Mg2Sc6C (Fm-3m)

This crystal was derived from Mg2Sc6O (Fm-3m) by replacing O by C.

Structure relaxed by r2SCAN in our DFT code. Relaxed separately: the hybrid HSE06 (our DFT code), PBEsol (our DFT code) and the machine-learned potential MACE-MPA-0.

Computing times, on virtual CPUs of a shared AMD EPYC server
Method | k-points | One run
r2SCAN (our DFT code) | 6×6×6 | 27 s on 1 CPU
PBEsol (our DFT code) | 6×6×6 | 15 s on 1 CPU
r2SCAN+rVV10 (VASP) | 6×6×6 | not given
mBEEF (VASP) | 6×6×6 | not given
HSE06 (our DFT code) | 6×6×6 | 39 s on 6 CPUs
HISS (our DFT code) | 6×6×6 | 41 s on 6 CPUs
MACE-MPA-0 | n/a | under 1 s on 1 CPU
One run is the wall time to compute the 9-atom cell from scratch, at fixed geometry with those k-points, plus any analysis of its bands, orbitals and charges, which differs between methods.

The formation energy's elemental references include diamond-cubic C. HSE06 tends to make a metal's bands too wide and its moments too large, so a GGA is often nearer to measurement. The density of states is a broadened average over interpolated bands, and can be 20% or more from the value at the Fermi level itself. A review of the runs doubts the density of states from PBEsol (our DFT code), as the average over energy may be far from the value at the Fermi level itself, and can even change the other way.

The crystal is cubic (Fm-3m). Its primitive cell in fractional coordinates:
a, b, c = 6.534, 6.534, 6.534 Å; α, β, γ = 60°, 60°, 60°
C 0 0 0
Mg 0.25 0.25 0.25
Mg 0.75 0.75 0.75
Sc 0.7563 0.2437 0.2437
Sc 0.2437 0.7563 0.7563
Sc 0.2437 0.7563 0.2437
Sc 0.7563 0.2437 0.7563
Sc 0.2437 0.2437 0.7563
Sc 0.7563 0.7563 0.2437

Property | r2SCAN | HSE06 | PBEsol | MACE-MPA-0
Formation energy (eV/atom) | −0.268 | −0.266 | −0.202 | −0.193
Volume per atom (Å³) | 21.91 | 21.90 | 21.26 | 21.99
Bulk modulus (GPa) | n/a | 63 | 63 | 58
Density of states at E_F (states/eV per atom) | 1.00 | 0.54 | 1.32 | n/a
Shear modulus (GPa) | n/a | 42 | 28 | 28
Highest phonon at Γ (cm⁻¹) | n/a | 487 | 458 | 399

It has no band gap in r2SCAN, and the states at the Fermi level are mainly Sc d. It has none in HSE06 or HISS either.

At 0 K, PBEsol finds no imaginary vibration in a supercell of 72 atoms.